Relaxed structures: Hf2Ta3Nb3C8

One point defect at a time was put into Hf2Ta3Nb3C8: C vacancy (site 5 of 8); Hf-on-Nb antisite (site 1 of 3). The perfect cell has 32 atoms. Its lattice was held, and the atoms relaxed.

Hf2Ta3Nb3C8 (P1), relaxed in r2SCAN:
32
Lattice="-0.486 -3.1911 5.5008 0.486 -3.1911 -5.5008 10.4567 1.5955 -0.0059" pbc="T T T"
C 9.424 -1.596 -3.783
Ta 2.953 -3.19 -3.436
C 6.79 -3.191 -3.099
Hf 10.698 -3.191 -2.755
Hf 10.698 0 -2.755
C 4.146 -1.595 -2.434
Ta 7.977 -1.596 -2.068
C 1.52 -3.19 -1.724
Nb 5.343 -3.191 -1.371
Nb 5.343 0 -1.371
C 9.177 -3.191 -1.052
C 9.177 0 -1.052
Nb 2.734 -4.786 -0.687
Nb 2.734 -1.595 -0.687
C 6.546 -4.787 -0.349
C 6.546 -1.596 -0.349
Hf 0.002 -3.191 -0.002
Hf 0.002 0 -0.002
C 3.918 -3.191 0.372
C 3.918 0 0.372
Nb 7.737 -3.192 0.675
Nb 7.737 -0.001 0.675
C 1.278 -4.786 1.045
C 1.278 -1.595 1.045
Ta 5.11 -4.787 1.369
Ta 5.11 -1.596 1.369
C 8.938 -1.596 1.718
Ta 2.467 -3.19 2.065
C 6.304 -3.191 2.401
C 3.66 -1.595 3.066
Ta 7.491 -1.596 3.433
C 1.034 -3.19 3.777

Hf2Ta3Nb3C8 (P1), relaxed in PBE:
32
Lattice="-0.4873 -3.1975 5.5112 0.4873 -3.1975 -5.5112 10.4798 1.5988 -0.0062" pbc="T T T"
C 9.442 -1.599 -3.792
Ta 2.96 -3.197 -3.442
C 6.804 -3.197 -3.106
Hf 10.721 -3.197 -2.76
Hf 10.721 0 -2.76
C 4.158 -1.599 -2.435
Ta 7.995 -1.599 -2.072
C 1.526 -3.197 -1.726
Nb 5.355 -3.198 -1.374
Nb 5.355 0 -1.374
C 9.195 -3.198 -1.052
C 9.195 0 -1.052
Nb 2.74 -4.796 -0.689
Nb 2.74 -1.598 -0.689
C 6.56 -4.796 -0.35
C 6.56 -1.599 -0.35
Hf 0.002 -3.197 -0.001
Hf 0.002 0 -0.001
C 3.926 -3.198 0.368
C 3.926 0 0.368
Nb 7.754 -3.198 0.676
Nb 7.754 -0.001 0.676
C 1.283 -4.796 1.046
C 1.283 -1.599 1.046
Ta 5.122 -4.796 1.371
Ta 5.122 -1.599 1.371
C 8.955 -1.599 1.719
Ta 2.473 -3.197 2.069
C 6.317 -3.197 2.406
C 3.67 -1.599 3.077
Ta 7.507 -1.599 3.439
C 1.039 -3.197 3.786

A neutral C vacancy (site 5 of 8) in Hf2Ta3Nb3C8 (P1), 32-atom cell, relaxed in r2SCAN:
31
Lattice="-0.486 -3.1911 5.5008 0.486 -3.1911 -5.5008 10.4567 1.5955 -0.0059" pbc="T T T"
C 9.425 -1.594 -3.781
Ta 3.013 -3.193 -3.511
C 6.789 -3.191 -3.094
C 4.138 -1.603 -2.431
Ta 8.001 -1.594 -2.066
Nb 5.33 -3.195 -1.376
C 9.171 -3.19 -1.052
C 9.174 0.001 -1.052
Nb 2.769 -4.85 -0.65
Nb 2.766 -1.536 -0.65
C 6.546 -4.784 -0.352
C 6.544 -1.599 -0.352
Hf 10.421 -1.592 0.026
Hf 0.023 0 0.002
C 3.909 -3.192 0.359
C 3.901 -0.002 0.372
Nb 7.772 -3.2 0.668
Nb 7.745 0.013 0.671
C 1.274 -4.781 1.049
C 1.273 -1.601 1.049
Ta 5.104 -4.778 1.373
Ta 5.105 -1.609 1.373
C 8.981 -1.594 1.724
Ta 2.434 -3.192 2.063
C 6.288 -3.193 2.402
Hf 10.182 -3.163 2.728
Hf 10.182 -0.024 2.728
C 3.65 -1.588 3.068
Ta 7.508 -1.593 3.446
C 1.028 -3.191 3.768
Nb 4.823 -3.193 4.125

A neutral C vacancy (site 5 of 8) in Hf2Ta3Nb3C8 (P1), 32-atom cell, relaxed in PBE:
31
Lattice="-0.4873 -3.1975 5.5112 0.4873 -3.1975 -5.5112 10.4798 1.5988 -0.0062" pbc="T T T"
C 9.443 -1.598 -3.791
Ta 3.019 -3.199 -3.514
C 6.803 -3.198 -3.1
C 4.148 -1.606 -2.431
Ta 8.017 -1.598 -2.07
Nb 5.338 -3.201 -1.379
C 9.191 -3.196 -1.053
C 9.193 0 -1.053
Nb 2.776 -4.86 -0.651
Nb 2.774 -1.538 -0.65
C 6.56 -4.793 -0.353
C 6.558 -1.603 -0.353
Hf 10.443 -1.596 0.025
Hf 0.021 0 0.001
C 3.916 -3.198 0.355
C 3.911 -0.003 0.368
Nb 7.785 -3.206 0.67
Nb 7.764 0.012 0.673
C 1.279 -4.791 1.049
C 1.279 -1.604 1.049
Ta 5.116 -4.788 1.375
Ta 5.118 -1.61 1.375
C 8.996 -1.597 1.724
Ta 2.443 -3.199 2.066
C 6.302 -3.199 2.407
Hf 10.205 -3.169 2.732
Hf 10.204 -0.024 2.732
C 3.659 -1.591 3.079
Ta 7.522 -1.596 3.451
C 1.034 -3.197 3.778
Nb 4.838 -3.199 4.133

A neutral Hf-on-Nb antisite (site 1 of 3) in Hf2Ta3Nb3C8 (P1), 32-atom cell, relaxed in r2SCAN:
32
Lattice="-0.486 -3.1911 5.5008 0.486 -3.1911 -5.5008 10.4567 1.5955 -0.0059" pbc="T T T"
C 9.438 -1.579 -3.772
Ta 2.953 -3.192 -3.436
C 6.778 -3.191 -3.086
Hf 0.246 -4.786 -2.746
Hf 0.263 -1.596 -2.748
C 4.14 -1.594 -2.435
Ta 7.983 -1.596 -2.068
C 1.522 -3.193 -1.722
Nb 5.318 -3.192 -1.374
C 9.181 -3.191 -1.051
C 9.191 0 -1.069
Nb 2.726 -4.785 -0.688
Nb 2.735 -1.596 -0.687
C 6.534 -4.774 -0.358
C 6.534 -1.607 -0.357
Hf 0.009 -3.194 -0.003
C 3.913 -3.191 0.372
C 3.914 0 0.37
Nb 7.74 -3.191 0.675
Hf 7.744 0 0.678
C 1.281 -4.787 1.043
C 1.284 -1.596 1.045
Ta 5.098 -4.782 1.372
Ta 5.102 -1.601 1.372
C 8.95 -1.613 1.729
Ta 2.477 -3.189 2.066
C 6.298 -3.19 2.401
C 3.656 -1.597 3.066
Ta 7.497 -1.596 3.432
C 1.038 -3.19 3.779
Nb 4.847 -3.191 4.122
Hf -0.482 -3.189 5.498

A neutral Hf-on-Nb antisite (site 1 of 3) in Hf2Ta3Nb3C8 (P1), 32-atom cell, relaxed in PBE:
32
Lattice="-0.4873 -3.1975 5.5112 0.4873 -3.1975 -5.5112 10.4798 1.5988 -0.0062" pbc="T T T"
C 9.457 -1.58 -3.78
Ta 2.961 -3.199 -3.442
C 6.79 -3.198 -3.091
Hf 0.247 -4.796 -2.751
Hf 0.264 -1.599 -2.753
C 4.151 -1.597 -2.436
Ta 7.999 -1.599 -2.073
C 1.529 -3.199 -1.724
Nb 5.331 -3.198 -1.377
C 9.199 -3.197 -1.052
C 9.211 0 -1.072
Nb 2.732 -4.795 -0.689
Nb 2.741 -1.6 -0.688
C 6.546 -4.782 -0.359
C 6.546 -1.612 -0.359
Hf 0.009 -3.2 -0.003
C 3.92 -3.198 0.368
C 3.923 0 0.366
Nb 7.758 -3.197 0.677
Hf 7.76 0 0.679
C 1.287 -4.796 1.044
C 1.289 -1.599 1.046
Ta 5.11 -4.791 1.374
Ta 5.114 -1.604 1.374
C 8.969 -1.618 1.731
Ta 2.482 -3.196 2.07
C 6.311 -3.197 2.405
C 3.665 -1.6 3.076
Ta 7.512 -1.6 3.438
C 1.043 -3.196 3.788
Nb 4.856 -3.197 4.129
Hf -0.482 -3.195 5.509
